Relaxed structures: MgNiTi4O8

In MgNiTi4O8, every Ni atom was replaced by Mn, Fe, Co or Cd. Each began in the structure of MgNiTi4O8, and the atoms and the lattice relaxed within its symmetry.

MgCdTi4O8 (F-43m), held on the lattice of MgNiTi4O8, spin-polarized, relaxed in PBEsol (VASP):
{"group": "F-43m", "cell": {"a": 8.387}, "sites": [["Cd", "4d", 0.25, 0.25, 0.75], ["Mg", "4a", 0, 0, 0], ["O", "16e", 0.1077, 0.1077, 0.6077], ["O", "16e", 0.1301, 0.1301, 0.1301], ["Ti", "16e", 0.1299, 0.1299, 0.3701]]}
